Relaxed structures: TiTaN

In TiTaN, one N atom in 9 was replaced by C, O or P. All runs used one cell of 27 atoms, in which the atoms and the lattice relaxed.

TiTaN (P3m1), relaxed in r2SCAN:
{"group": "P3m1", "cell": {"a": 3.027, "c": 4.836}, "sites": [["N", "1c", "2/3", "1/3", 0.7599], ["Ta", "1b", "1/3", "2/3", 0.4927], ["Ti", "1a", 0, 0, 0.9996]]}

TiTaN (P3m1), relaxed in r2SCAN+D3(BJ)-ATM:
{"group": "P3m1", "cell": {"a": 3.019, "c": 4.824}, "sites": [["N", "1c", "2/3", "1/3", 0.76], ["Ta", "1b", "1/3", "2/3", 0.4923], ["Ti", "1a", 0, 0, 0.9999]]}

TiTaN (P3m1), relaxed in HSE06:
{"group": "P3m1", "cell": {"a": 3.015, "c": 4.821}, "sites": [["N", "1c", "2/3", "1/3", 0.7614], ["Ta", "1b", "1/3", "2/3", 0.4926], ["Ti", "1a", 0, 0, 0.9982]]}

C substituting for N in TiTaN (P3m1), 1 in 9, relaxed in r2SCAN:
{"group": "R3m", "cell": {"a": 9.093, "c": 14.528}, "sites": [["C", "3a", 0, 0, 0.6362], ["N", "3a", 0, 0, 0.3019], ["N", "3a", 0, 0, 0.9693], ["N", "18c", 0.0002, 0.334, 0.6358], ["Ta", "9b", 0.222, 0.111, 0.3912], ["Ta", "9b", 0.222, 0.111, 0.7245], ["Ta", "9b", 0.2221, 0.4441, 0.7252], ["Ti", "9b", 0.1103, 0.5551, 0.2221], ["Ti", "9b", 0.1107, 0.5554, 0.8886], ["Ti", "9b", 0.111, 0.2219, 0.8889]]}

C substituting for N in TiTaN (P3m1), 1 in 9, relaxed in PBEsol:
{"group": "R3m", "cell": {"a": 9.055, "c": 14.424}, "sites": [["C", "3a", 0, 0, 0.636], ["N", "3a", 0, 0, 0.3017], ["N", "3a", 0, 0, 0.9694], ["N", "18c", 0.0002, 0.3337, 0.6357], ["Ta", "9b", 0.222, 0.111, 0.3905], ["Ta", "9b", 0.222, 0.444, 0.7246], ["Ta", "9b", 0.2221, 0.1111, 0.7241], ["Ti", "9b", 0.1101, 0.5551, 0.2225], ["Ti", "9b", 0.1107, 0.5553, 0.8893], ["Ti", "9b", 0.111, 0.2219, 0.8897]]}

C substituting for N in TiTaN (P3m1), 1 in 9, relaxed in r2SCAN+D3(BJ)-ATM:
{"group": "R3m", "cell": {"a": 9.071, "c": 14.491}, "sites": [["C", "3a", 0, 0, 0.6362], ["N", "3a", 0, 0, 0.3018], ["N", "3a", 0, 0, 0.9693], ["N", "18c", 0.0002, 0.334, 0.6358], ["Ta", "9b", 0.222, 0.111, 0.3913], ["Ta", "9b", 0.2221, 0.4441, 0.7253], ["Ta", "9b", 0.2221, 0.111, 0.7246], ["Ti", "9b", 0.1103, 0.5551, 0.222], ["Ti", "9b", 0.1107, 0.5553, 0.8885], ["Ti", "9b", 0.111, 0.2219, 0.8888]]}

C substituting for N in TiTaN (P3m1), 1 in 9, relaxed in HSE06:
{"group": "R3m", "cell": {"a": 9.06, "c": 14.48}, "sites": [["C", "3a", 0, 0, 0.6357], ["N", "3a", 0, 0, 0.3013], ["N", "3a", 0, 0, 0.9688], ["N", "18c", 0.0002, 0.334, 0.6353], ["Ta", "9b", 0.222, 0.111, 0.3912], ["Ta", "9b", 0.2221, 0.4441, 0.7252], ["Ta", "9b", 0.2222, 0.1111, 0.7246], ["Ti", "9b", 0.1104, 0.5552, 0.2226], ["Ti", "9b", 0.1107, 0.5553, 0.8891], ["Ti", "9b", 0.1109, 0.2219, 0.8893]]}

O substituting for N in TiTaN (P3m1), 1 in 9, relaxed in r2SCAN:
{"group": "R3m", "cell": {"a": 9.077, "c": 14.517}, "sites": [["N", "3a", 0, 0, 0.3024], ["N", "3a", 0, 0, 0.969], ["N", "18c", 0.0009, 0.3338, 0.3022], ["O", "3a", 0, 0, 0.6335], ["Ta", "9b", 0.2206, 0.4413, 0.393], ["Ta", "9b", 0.222, 0.111, 0.3913], ["Ta", "9b", 0.2221, 0.4441, 0.7242], ["Ti", "9b", 0.1071, 0.5535, 0.2207], ["Ti", "9b", 0.111, 0.222, 0.8897], ["Ti", "9b", 0.1111, 0.5555, 0.8895]]}

O substituting for N in TiTaN (P3m1), 1 in 9, relaxed in PBEsol:
{"group": "R3m", "cell": {"a": 9.049, "c": 14.386}, "sites": [["N", "3a", 0, 0, 0.3024], ["N", "3a", 0, 0, 0.969], ["N", "18c", 0.0005, 0.3335, 0.3022], ["O", "3a", 0, 0, 0.6334], ["Ta", "9b", 0.2207, 0.4414, 0.3922], ["Ta", "9b", 0.2221, 0.111, 0.3908], ["Ta", "9b", 0.2221, 0.4442, 0.7237], ["Ti", "9b", 0.1073, 0.5536, 0.2217], ["Ti", "9b", 0.111, 0.2221, 0.8901], ["Ti", "9b", 0.1111, 0.5555, 0.8899]]}

O substituting for N in TiTaN (P3m1), 1 in 9, relaxed in r2SCAN+D3(BJ)-ATM:
{"group": "R3m", "cell": {"a": 9.055, "c": 14.481}, "sites": [["N", "3a", 0, 0, 0.3023], ["N", "3a", 0, 0, 0.969], ["N", "18c", 0.0009, 0.3338, 0.3022], ["O", "3a", 0, 0, 0.6335], ["Ta", "9b", 0.2207, 0.4414, 0.3931], ["Ta", "9b", 0.222, 0.111, 0.3914], ["Ta", "9b", 0.2221, 0.4441, 0.7243], ["Ti", "9b", 0.1072, 0.5536, 0.2207], ["Ti", "9b", 0.111, 0.222, 0.8896], ["Ti", "9b", 0.1111, 0.5555, 0.8894]]}

O substituting for N in TiTaN (P3m1), 1 in 9, relaxed in HSE06:
{"group": "R3m", "cell": {"a": 9.042, "c": 14.474}, "sites": [["N", "3a", 0, 0, 0.3019], ["N", "3a", 0, 0, 0.9685], ["N", "18c", 0.0009, 0.3337, 0.3017], ["O", "3a", 0, 0, 0.6332], ["Ta", "9b", 0.2207, 0.4413, 0.3929], ["Ta", "9b", 0.2219, 0.111, 0.3913], ["Ta", "9b", 0.2221, 0.4441, 0.7242], ["Ti", "9b", 0.1069, 0.5534, 0.2214], ["Ti", "9b", 0.111, 0.2221, 0.8902], ["Ti", "9b", 0.1111, 0.2222, 0.2233]]}

P substituting for N in TiTaN (P3m1), 1 in 9, relaxed in r2SCAN:
{"group": "R3m", "cell": {"a": 9.203, "c": 14.611}, "sites": [["N", "3a", 0, 0, 0.3019], ["N", "3a", 0, 0, 0.9708], ["N", "18c", 0.0005, 0.3366, 0.6366], ["P", "3a", 0, 0, 0.6281], ["Ta", "9b", 0.2175, 0.4349, 0.3932], ["Ta", "9b", 0.2217, 0.1108, 0.059], ["Ta", "9b", 0.2217, 0.1109, 0.39], ["Ti", "9b", 0.089, 0.5445, 0.2181], ["Ti", "9b", 0.1106, 0.2211, 0.891], ["Ti", "9b", 0.1107, 0.2215, 0.2232]]}

P substituting for N in TiTaN (P3m1), 1 in 9, relaxed in PBEsol:
{"group": "R3m", "cell": {"a": 9.163, "c": 14.498}, "sites": [["N", "3a", 0, 0, 0.3021], ["N", "3a", 0, 0, 0.971], ["N", "18c", 0.0004, 0.3362, 0.6366], ["P", "3a", 0, 0, 0.6263], ["Ta", "9b", 0.2177, 0.4353, 0.3927], ["Ta", "9b", 0.2218, 0.1109, 0.3896], ["Ta", "9b", 0.2219, 0.111, 0.0587], ["Ti", "9b", 0.0871, 0.5436, 0.2184], ["Ti", "9b", 0.1104, 0.2208, 0.8915], ["Ti", "9b", 0.1107, 0.2214, 0.224]]}

P substituting for N in TiTaN (P3m1), 1 in 9, relaxed in r2SCAN+D3(BJ)-ATM:
{"group": "R3m", "cell": {"a": 9.178, "c": 14.573}, "sites": [["N", "3a", 0, 0, 0.3019], ["N", "3a", 0, 0, 0.9707], ["N", "18c", 0.0005, 0.3366, 0.6365], ["P", "3a", 0, 0, 0.6279], ["Ta", "9b", 0.2176, 0.4351, 0.3933], ["Ta", "9b", 0.2217, 0.1109, 0.0592], ["Ta", "9b", 0.2217, 0.1109, 0.3902], ["Ti", "9b", 0.089, 0.5445, 0.2179], ["Ti", "9b", 0.1106, 0.2211, 0.8908], ["Ti", "9b", 0.1108, 0.2215, 0.2231]]}

P substituting for N in TiTaN (P3m1), 1 in 9, relaxed in HSE06:
{"group": "R3m", "cell": {"a": 9.166, "c": 14.567}, "sites": [["N", "3a", 0, 0, 0.3014], ["N", "3a", 0, 0, 0.9701], ["N", "18c", 0.0005, 0.3365, 0.636], ["P", "3a", 0, 0, 0.6278], ["Ta", "9b", 0.2174, 0.4349, 0.3932], ["Ta", "9b", 0.2216, 0.1108, 0.059], ["Ta", "9b", 0.2218, 0.1109, 0.3902], ["Ti", "9b", 0.0889, 0.5445, 0.2185], ["Ti", "9b", 0.1107, 0.2213, 0.8914], ["Ti", "9b", 0.1107, 0.2215, 0.2237]]}
